Relaxed structures: SiSn

In SiSn, every Sn atom was replaced by C or Ge. Each began in the structure of SiSn, and the atoms and the lattice relaxed within its symmetry.

SiGe (P3m1), held on the lattice of SiSn, relaxed in PBE (VASP):
{"group": "P3m1", "cell": {"a": 4.257, "c": 10.658}, "sites": [["Ge", "1a", 0, 0, 0.5016], ["Ge", "1b", "1/3", "2/3", 0.0794], ["Ge", "1c", "2/3", "1/3", 0.1694], ["Si", "1a", 0, 0, 0.7518], ["Si", "1b", "1/3", "2/3", 0.83], ["Si", "1c", "2/3", "1/3", 0.4179]]}
